Relaxed structures: TiGeSi

A uniaxial stress strained TiGeSi along [001]. Positive strain is tensile. Indices refer to the conventional cell of the ordered crystal (C2/c). The atoms and the rest of the lattice relaxed, so that the only stress is the imposed one.

TiGeSi (C2/c), -1% uniaxial strain along [001], relaxed in PBE (VASP):
{"group": "C2/c", "cell": {"a": 4.93, "b": 8.485, "c": 4.946, "beta": 119.03}, "sites": [["Ge", "4e", 0, 0.2924, 0.75], ["Si", "4e", 0, 0.0386, 0.25], ["Ti", "4e", 0, 0.3777, 0.25]]}

TiGeSi (C2/c), +1% uniaxial strain along [001], relaxed in PBE (VASP):
{"group": "C2/c", "cell": {"a": 4.935, "b": 8.467, "c": 5.005, "beta": 119.0}, "sites": [["Ge", "4e", 0, 0.4558, 0.75], ["Si", "4e", 0, 0.2134, 0.25], ["Ti", "4e", 0, 0.125, 0.75]]}

TiGeSi (C2/c), +2% uniaxial strain along [001], relaxed in PBE (VASP):
{"group": "C2/c", "cell": {"a": 4.94, "b": 8.46, "c": 5.004, "beta": 118.35}, "sites": [["Ge", "4e", 0, 0.4551, 0.75], ["Si", "4e", 0, 0.2142, 0.25], ["Ti", "4e", 0, 0.1238, 0.75]]}

TiGeSi (C2/c), +2% uniaxial strain along [001], other dimensions held, relaxed in PBE (VASP):
{"group": "C2/c", "cell": {"a": 4.956, "b": 8.475, "c": 5.034, "beta": 118.67}, "sites": [["Ge", "4e", 0, 0.4558, 0.75], ["Si", "4e", 0, 0.2137, 0.25], ["Ti", "4e", 0, 0.1245, 0.75]]}
